Crystal record: SbFeSe3 (R3c)

SbFeSe3 was derived from SbFeO3 (R3c; itself made from BiFeO3 by substitution) by replacing O by Se.

Method
VASP relaxed the cell in PBEsol, with PBE PAW potentials (Fe, Se, Sb), a 520 eV cutoff, Gaussian smearing of 0.02 eV.

Computing times, on virtual CPUs of a shared server
Method | k-points | One run
PBEsol (VASP) | 4×4×4 | not given
r2SCAN (GPAW) | 4×4×4 | 16 min on 8 CPUs
One run is the wall time to compute the 10-atom cell from scratch, at fixed geometry with those k-points, plus any analysis of its bands, orbitals and charges, which differs between methods.

Bulk SbFeSe3 was computed with one antiparallel order, which can lower its symmetry. At its relaxed geometry under PBEsol, the parallel order ends about 140 meV per magnetic atom higher, and no other order was tried.

Structure
data_SbFeSe3
_symmetry_space_group_name_H-M 'R3c'
_symmetry_Int_Tables_number 161
_cell_length_a 6.733
_cell_length_b 6.733
_cell_length_c 16.894
_cell_angle_alpha 90
_cell_angle_beta 90
_cell_angle_gamma 120
loop_
_atom_site_label
_atom_site_fract_x
_atom_site_fract_y
_atom_site_fract_z
Se1 0.0142 0.4101 0.0482
Fe1 0 0 0.2818
Sb1 0 0 0.4967

Fe has 6 Se at 2.41 to 2.59 Å; Sb has 6 Se at 2.77 to 2.85 Å.

Properties
Method | Formation energy (eV/atom) | Volume per atom (Å³)
PBEsol | −0.150 | 22.11

It has no band gap in PBEsol.